Relaxed structures: SiC

The amount of B in SiC was varied, by putting it in place of one C atom (site 3 of 5) in cells of 40 and 10 atoms. In each cell the atoms and the lattice relaxed.

B substituting for C (site 3 of 5) in SiC (P3m1), 5% B, relaxed in PBEsol (GPAW):
{"group": "P3m1", "cell": {"a": 6.179, "c": 12.705}, "sites": [["B", "1a", 0, 0, 0.1474], ["C", "1a", 0, 0, 0.7495], ["C", "1b", "1/3", "2/3", 0.5513], ["C", "1b", "1/3", "2/3", 0.95], ["C", "1c", "2/3", "1/3", 0.35], ["C", "3d", 0.0004, 0.5002, 0.7491], ["C", "3d", 0.1681, 0.3363, 0.3524], ["C", "3d", 0.3336, 0.1668, 0.5497], ["C", "3d", 0.3362, 0.1681, 0.9476], ["C", "3d", 0.5004, 0.0009, 0.1497], ["Si", "1a", 0, 0, 0.5998], ["Si", "1a", 0, 0, 0.9954], ["Si", "1b", "1/3", "2/3", 0.4034], ["Si", "1b", "1/3", "2/3", 0.7996], ["Si", "1c", "2/3", "1/3", 0.2005], ["Si", "3d", 0, 0.5, 0.6001], ["Si", "3d", 0.1699, 0.3398, 0.2036], ["Si", "3d", 0.3337, 0.1668, 0.4006], ["Si", "3d", 0.3347, 0.1673, 0.7989], ["Si", "3d", 0.5002, 0.0004, 0.9993]]}

B substituting for C (site 3 of 5) in SiC (P3m1), 20% B, relaxed in PBEsol (GPAW):
10
Lattice="3.0938 0 0 -1.5469 2.6793 0 0 0 13.0398" pbc="T T T"
B 0 1.786 1.873
Si 1.547 0.893 2.8
C 1.547 0.893 4.682
Si 0 0 5.317
C 0 0 7.199
Si 0 1.786 7.841
C 0 1.786 9.729
Si 0 0 10.37
C 0 0 12.259
Si 0 1.786 12.908
